Relaxed structures: AuAgIn4

In AuAgIn4, every Au atom was replaced by Ni or Cu. Each began in the structure of AuAgIn4, and the atoms and the lattice relaxed within its symmetry.

AuAgIn4 (P4/mmm), relaxed in WC (GPAW):
{"group": "P4/mmm", "cell": {"a": 4.638, "c": 6.536}, "sites": [["Ag", "1a", 0, 0, 0], ["Au", "1d", 0.5, 0.5, 0.5], ["In", "4i", 0, 0.5, 0.2497]]}

AuAgIn4 (P4/mmm), relaxed in HSEsol (our DFT code):
{"group": "P4/mmm", "cell": {"a": 4.603, "c": 6.511}, "sites": [["Ag", "1a", 0, 0, 0], ["Au", "1d", 0.5, 0.5, 0.5], ["In", "4i", 0, 0.5, 0.2504]]}

NiAgIn4 (P4/mmm), relaxed in HSE06 (our DFT code):
{"group": "P4/mmm", "cell": {"a": 4.422, "c": 6.672}, "sites": [["Ag", "1a", 0, 0, 0], ["In", "4i", 0, 0.5, 0.2731], ["Ni", "1d", 0.5, 0.5, 0.5]]}

CuAgIn4 (P4/mmm), relaxed in PBEsol (our DFT code):
{"group": "P4/mmm", "cell": {"a": 4.502, "c": 6.49}, "sites": [["Ag", "1a", 0, 0, 0], ["Cu", "1d", 0.5, 0.5, 0.5], ["In", "4i", 0, 0.5, 0.2628]]}

CuAgIn4 (P4/mmm), relaxed in WC (GPAW):
{"group": "P4/mmm", "cell": {"a": 4.503, "c": 6.492}, "sites": [["Ag", "1a", 0, 0, 0], ["Cu", "1d", 0.5, 0.5, 0.5], ["In", "4i", 0, 0.5, 0.2627]]}

CuAgIn4 (P4/mmm), relaxed in r2SCAN-L (VASP):
{"group": "P4/mmm", "cell": {"a": 4.556, "c": 6.661}, "sites": [["Ag", "1a", 0, 0, 0], ["Cu", "1d", 0.5, 0.5, 0.5], ["In", "4i", 0, 0.5, 0.2649]]}

CuAgIn4 (P4/mmm), relaxed in HSEsol (our DFT code):
{"group": "P4/mmm", "cell": {"a": 4.483, "c": 6.485}, "sites": [["Ag", "1a", 0, 0, 0], ["Cu", "1d", 0.5, 0.5, 0.5], ["In", "4i", 0, 0.5, 0.2634]]}

CuAgIn4 (P4/mmm), held on the lattice of AuAgIn4, relaxed in r2SCAN (our DFT code):
{"group": "P4/mmm", "cell": {"a": 4.666, "c": 6.569}, "sites": [["Ag", "1a", 0, 0, 0], ["Cu", "1d", 0.5, 0.5, 0.5], ["In", "4i", 0, 0.5, 0.2628]]}

CuAgIn4 (P4/mmm), held on the lattice of AuAgIn4, relaxed in PBEsol (our DFT code):
{"group": "P4/mmm", "cell": {"a": 4.636, "c": 6.535}, "sites": [["Ag", "1a", 0, 0, 0], ["Cu", "1d", 0.5, 0.5, 0.5], ["In", "4i", 0, 0.5, 0.2621]]}

CuAgIn4 (P4/mmm), held on the lattice of AuAgIn4, relaxed in HSE06 (our DFT code):
{"group": "P4/mmm", "cell": {"a": 4.673, "c": 6.637}, "sites": [["Ag", "1a", 0, 0, 0], ["Cu", "1d", 0.5, 0.5, 0.5], ["In", "4i", 0, 0.5, 0.2629]]}
